Crystal record: TiZr2Mo (Fm-3m)

TiZr2Mo was modelled from TiNb2Mo (Fm-3m) by replacing Nb by Zr.

How was it computed?
We optimised the atoms and lattice with plane-wave r2SCAN in VASP, keeping the symmetry. We then ran LDA+SOC (VASP) on the result. For comparison we relaxed it with PBEsol (Quantum ESPRESSO) and OFR2 (VASP).

Computing times, on virtual CPUs of a shared Intel Xeon server
Method | k-points | One run
r2SCAN (VASP) | 10×10×10 | not given
PBEsol (Quantum ESPRESSO) | 10×10×10 | 2.4 min on 2 CPUs
LDA+SOC (VASP) | 10×10×10 | not given
OFR2 (VASP) | 10×10×10 | not given
PBEsol+DMFT (w2dynamics) | 16×16×16 | not given
One run is the wall time to compute the 4-atom cell from scratch, at fixed geometry with those k-points, plus any analysis of its bands, orbitals and charges, which differs between methods. DMFT's k-points and times are for primitive cells, which can have fewer atoms, and one run covers its bands and all the iterations of its loop.

A machine-learned potential finds that this structure, once disturbed, distorts and gains at least 11 meV per atom. The Fermi velocity is from interpolated bands, which at times puts it 10 to 20% too low. OFR2 is an orbital-free form of r2SCAN, made for metals, which takes the density's Laplacian in place of the kinetic energy density. The density of states is a broadened average over interpolated bands, and can be 20% or more from the value at the Fermi level itself.

Where are the atoms?
The crystal is cubic, Fm-3m (No. 225), with a = 6.762 Å. Its sites are Ti 4a (0, 0, 0); Zr 8c (1/4, 1/4, 1/4); Mo 4b (0, 0, 1/2).

What is known of its stability?
In r2SCAN it is unstable against its elements.

What does the calculation predict?
Property | Method and value
Formation energy (eV/atom) | r2SCAN gives 0.092, PBEsol gives 0.067, OFR2 gives 0.089
Volume per atom (Å³) | r2SCAN gives 19.32, PBEsol gives 18.56, OFR2 gives 18.92
Bulk modulus (GPa) | PBEsol gives 131
Density of states at E_F (states/eV per atom) | r2SCAN gives 1.83, PBEsol gives 1.93, LDA+SOC gives 2.04, OFR2 gives 1.93
Shear modulus (GPa) | PBEsol gives 21
Debye temperature from elasticity (K) | PBEsol gives 217
Mean Fermi velocity (10⁵ m/s) | r2SCAN gives 3.5, PBEsol gives 3.4, OFR2 gives 3.3

It has no band gap in r2SCAN, and the states at the Fermi level are mainly Ti d and Zr d. Dynamical mean-field theory (PBEsol+DMFT in w2dynamics; U = 3.2 eV and J = 0.53 eV on Mo d; U = 3.7 eV and J = 0.57 eV on Ti d) describes the paramagnet at 600 K. Such results depend on U and J. The paramagnet is a Fermi liquid. It has a mass enhancement of 1.2 and no large unscreened d moment.